Computed properties of Ni2SbBr (P-6m2)

Ni2SbBr was built from Ni2PBr (P-6m2; itself made from CrTe by substitution) by replacing P by Sb.

How was it computed?
Structure relaxed by PBEsol in the program Quantum ESPRESSO. Relaxed separately: r2SCAN (our DFT code) and PBE (our DFT code).

Computing times, on virtual CPUs of a shared Intel Xeon (Granite Rapids) server
Method | k-points | One run
PBEsol (Quantum ESPRESSO) | 14×14×7 | not given
PBE (our DFT code) | 14×14×7 | 21 s on 1 CPU
r2SCAN (our DFT code) | 14×14×7 | 67 s on 1 CPU
HSE06 (our DFT code) | 8×8×4 | 1.9 min on 2 CPUs
One run is the wall time to compute the 4-atom cell from scratch, at fixed geometry with those k-points, plus any analysis of its bands, orbitals and charges, which differs between methods.

The cell's proportions changed by 34% as it relaxed. A machine-learned potential finds that this structure, once disturbed, distorts and gains at least 153 meV per atom. The density of states is a broadened average over interpolated bands, and can be 20% or more from the value at the Fermi level itself. The properties listed below are for a state with no moment on Ni. The formation energy's elemental references include the Br2 molecule. The Fermi velocity is from interpolated bands, which at times puts it 10 to 20% too low.

Where are the atoms?
The crystal is hexagonal (P-6m2). Its primitive cell in extended XYZ format, in Å:
4
Lattice="3.8632 0 0 -1.9316 3.3456 0 0 0 5.2891" pbc="T T T"
Sb 0 2.23 2.645
Ni 0 0 3.915
Ni 0 0 1.374
Br 1.932 1.115 0

What does the calculation predict?
Method | Formation energy (eV/atom) | Volume per atom (Å³) | Density of states at E_F (states/eV per atom) | Mean Fermi velocity (10⁵ m/s)
PBEsol | −0.066 | 17.09 | 0.48 | 4.4
r2SCAN | −0.038 | 18.25 | 0.57 | 3.8
PBE | −0.019 | 18.37 | 0.53 | 4.0

It has no band gap in PBEsol. The machine-learned potential SevenNet-0 has no result, as it relaxes the crystal to another structure.